Relaxed structures: TbAg2Si2

One point defect at a time was put into TbAg2Si2: Tb-on-Ag antisite; Tb vacancy. The perfect cell has 25 atoms. Its lattice was held, and the atoms relaxed.

TbAg2Si2 (I4/mmm), spin-polarized, relaxed in PBEsol:
{"group": "I4/mmm", "cell": {"a": 4.102, "c": 10.652}, "sites": [["Ag", "4d", 0, 0.5, 0.25], ["Si", "4e", 0, 0, 0.3928], ["Tb", "2a", 0, 0, 0]]}

TbAg2Si2 (I4/mmm), spin-polarized, relaxed in r2SCAN:
{"group": "I4/mmm", "cell": {"a": 4.143, "c": 10.743}, "sites": [["Ag", "4d", 0, 0.5, 0.25], ["Si", "4e", 0, 0, 0.3936], ["Tb", "2a", 0, 0, 0]]}

A neutral Tb vacancy in TbAg2Si2 (I4/mmm), 25-atom cell, spin-polarized, relaxed in PBEsol:
{"group": "I4/m", "cell": {"a": 9.172, "c": 10.652}, "sites": [["Ag", "4d", 0, 0.5, 0.25], ["Ag", "16i", 0.0998, 0.1997, 0.2491], ["Si", "4e", 0, 0, 0.3929], ["Si", "16i", 0.0995, 0.6998, 0.1067], ["Tb", "8h", 0.1039, 0.6995, 0.5]]}

A neutral Tb vacancy in TbAg2Si2 (I4/mmm), 25-atom cell, spin-polarized, relaxed in r2SCAN:
{"group": "I4/m", "cell": {"a": 9.264, "c": 10.743}, "sites": [["Ag", "4d", 0, 0.5, 0.25], ["Ag", "16i", 0.0995, 0.1997, 0.2489], ["Si", "4e", 0, 0, 0.3937], ["Si", "16i", 0.0997, 0.6997, 0.1056], ["Tb", "8h", 0.1048, 0.6991, 0.5]]}
